Relaxed structures: Ir2CuAl

In Ir2CuAl, every Al atom was replaced by Ga, Sn, Ta or Pt. Each began in the structure of Ir2CuAl, and the atoms and the lattice relaxed within its symmetry.

Ir2CuAl (Fm-3m), relaxed in MS0 (VASP):
{"group": "Fm-3m", "cell": {"a": 5.907}, "sites": [["Al", "4b", 0, 0, 0.5], ["Cu", "4a", 0, 0, 0], ["Ir", "8c", 0.25, 0.25, 0.25]]}

Ir2CuAl (Fm-3m), relaxed in r2SCAN+D3(BJ) (our DFT code):
{"group": "Fm-3m", "cell": {"a": 5.922}, "sites": [["Al", "4b", 0, 0, 0.5], ["Cu", "4a", 0, 0, 0], ["Ir", "8c", 0.25, 0.25, 0.25]]}

Ir2CuGa (Fm-3m), relaxed in PBEsol (our DFT code):
{"group": "Fm-3m", "cell": {"a": 5.954}, "sites": [["Cu", "4a", 0, 0, 0], ["Ga", "4b", 0, 0, 0.5], ["Ir", "8c", 0.25, 0.25, 0.25]]}

Ir2CuGa (Fm-3m), relaxed in MS0 (VASP):
{"group": "Fm-3m", "cell": {"a": 5.921}, "sites": [["Cu", "4a", 0, 0, 0], ["Ga", "4b", 0, 0, 0.5], ["Ir", "8c", 0.25, 0.25, 0.25]]}

Ir2CuGa (Fm-3m), relaxed in r2SCAN+D3(BJ) (our DFT code):
{"group": "Fm-3m", "cell": {"a": 5.946}, "sites": [["Cu", "4a", 0, 0, 0], ["Ga", "4b", 0, 0, 0.5], ["Ir", "8c", 0.25, 0.25, 0.25]]}

Ir2CuGa (Fm-3m), relaxed in HSE06 (our DFT code):
{"group": "Fm-3m", "cell": {"a": 5.972}, "sites": [["Cu", "4a", 0, 0, 0], ["Ga", "4b", 0, 0, 0.5], ["Ir", "8c", 0.25, 0.25, 0.25]]}

Ir2CuSn (Fm-3m), relaxed in PBEsol (our DFT code):
{"group": "Fm-3m", "cell": {"a": 6.173}, "sites": [["Cu", "4a", 0, 0, 0], ["Ir", "8c", 0.25, 0.25, 0.25], ["Sn", "4b", 0, 0, 0.5]]}

Ir2CuSn (Fm-3m), relaxed in MS0 (VASP):
{"group": "Fm-3m", "cell": {"a": 6.143}, "sites": [["Cu", "4a", 0, 0, 0], ["Ir", "8c", 0.25, 0.25, 0.25], ["Sn", "4b", 0, 0, 0.5]]}

Ir2CuSn (Fm-3m), relaxed in r2SCAN+D3(BJ) (our DFT code):
{"group": "Fm-3m", "cell": {"a": 6.166}, "sites": [["Cu", "4a", 0, 0, 0], ["Ir", "8c", 0.25, 0.25, 0.25], ["Sn", "4b", 0, 0, 0.5]]}

Ir2CuSn (Fm-3m), relaxed in HSE06 (our DFT code):
{"group": "Fm-3m", "cell": {"a": 6.183}, "sites": [["Cu", "4a", 0, 0, 0], ["Ir", "8c", 0.25, 0.25, 0.25], ["Sn", "4b", 0, 0, 0.5]]}

Ir2CuTa (Fm-3m), unstable to distortion according to a learned potential, relaxed in PBEsol (our DFT code):
{"group": "Fm-3m", "cell": {"a": 6.121}, "sites": [["Cu", "4a", 0, 0, 0], ["Ir", "8c", 0.25, 0.25, 0.25], ["Ta", "4b", 0, 0, 0.5]]}

Ir2CuTa (Fm-3m), unstable to distortion according to a learned potential, relaxed in MS0 (VASP):
{"group": "Fm-3m", "cell": {"a": 6.099}, "sites": [["Cu", "4a", 0, 0, 0], ["Ir", "8c", 0.25, 0.25, 0.25], ["Ta", "4b", 0, 0, 0.5]]}

Ir2CuTa (Fm-3m), unstable to distortion according to a learned potential, relaxed in r2SCAN+D3(BJ) (our DFT code):
{"group": "Fm-3m", "cell": {"a": 6.119}, "sites": [["Cu", "4a", 0, 0, 0], ["Ir", "8c", 0.25, 0.25, 0.25], ["Ta", "4b", 0, 0, 0.5]]}

Ir2CuTa (Fm-3m), unstable to distortion according to a learned potential, relaxed in HSE06 (our DFT code):
{"group": "Fm-3m", "cell": {"a": 6.134}, "sites": [["Cu", "4a", 0, 0, 0], ["Ir", "8c", 0.25, 0.25, 0.25], ["Ta", "4b", 0, 0, 0.5]]}

Ir2CuPt (Fm-3m), unstable to distortion according to a learned potential, relaxed in PBEsol (our DFT code):
{"group": "Fm-3m", "cell": {"a": 6.057}, "sites": [["Cu", "4a", 0, 0, 0], ["Ir", "8c", 0.25, 0.25, 0.25], ["Pt", "4b", 0, 0, 0.5]]}

Ir2CuPt (Fm-3m), unstable to distortion according to a learned potential, relaxed in LDA (GPAW):
{"group": "Fm-3m", "cell": {"a": 6.009}, "sites": [["Cu", "4a", 0, 0, 0], ["Ir", "8c", 0.25, 0.25, 0.25], ["Pt", "4b", 0, 0, 0.5]]}

Ir2CuPt (Fm-3m), unstable to distortion according to a learned potential, relaxed in MS0 (VASP):
{"group": "Fm-3m", "cell": {"a": 6.017}, "sites": [["Cu", "4a", 0, 0, 0], ["Ir", "8c", 0.25, 0.25, 0.25], ["Pt", "4b", 0, 0, 0.5]]}

Ir2CuPt (Fm-3m), unstable to distortion according to a learned potential, relaxed in r2SCAN+D3(BJ) (our DFT code):
{"group": "Fm-3m", "cell": {"a": 6.055}, "sites": [["Cu", "4a", 0, 0, 0], ["Ir", "8c", 0.25, 0.25, 0.25], ["Pt", "4b", 0, 0, 0.5]]}

Ir2CuPt (Fm-3m), unstable to distortion according to a learned potential, relaxed in HSE06 (our DFT code):
{"group": "Fm-3m", "cell": {"a": 6.061}, "sites": [["Cu", "4a", 0, 0, 0], ["Ir", "8c", 0.25, 0.25, 0.25], ["Pt", "4b", 0, 0, 0.5]]}

Ir2CuGa (Fm-3m), held on the lattice of Ir2CuAl, relaxed in r2SCAN (our DFT code):
{"group": "Fm-3m", "cell": {"a": 5.949}, "sites": [["Cu", "4a", 0, 0, 0], ["Ga", "4b", 0, 0, 0.5], ["Ir", "8c", 0.25, 0.25, 0.25]]}

Ir2CuGa (Fm-3m), held on the lattice of Ir2CuAl, relaxed in PBEsol (our DFT code):
{"group": "Fm-3m", "cell": {"a": 5.934}, "sites": [["Cu", "4a", 0, 0, 0], ["Ga", "4b", 0, 0, 0.5], ["Ir", "8c", 0.25, 0.25, 0.25]]}

Ir2CuGa (Fm-3m), held on the lattice of Ir2CuAl, relaxed in MS0 (VASP):
{"group": "Fm-3m", "cell": {"a": 5.907}, "sites": [["Cu", "4a", 0, 0, 0], ["Ga", "4b", 0, 0, 0.5], ["Ir", "8c", 0.25, 0.25, 0.25]]}

Ir2CuGa (Fm-3m), held on the lattice of Ir2CuAl, relaxed in r2SCAN+D3(BJ) (our DFT code):
{"group": "Fm-3m", "cell": {"a": 5.922}, "sites": [["Cu", "4a", 0, 0, 0], ["Ga", "4b", 0, 0, 0.5], ["Ir", "8c", 0.25, 0.25, 0.25]]}

Ir2CuGa (Fm-3m), held on the lattice of Ir2CuAl, relaxed in HSE06 (our DFT code):
{"group": "Fm-3m", "cell": {"a": 5.944}, "sites": [["Cu", "4a", 0, 0, 0], ["Ga", "4b", 0, 0, 0.5], ["Ir", "8c", 0.25, 0.25, 0.25]]}
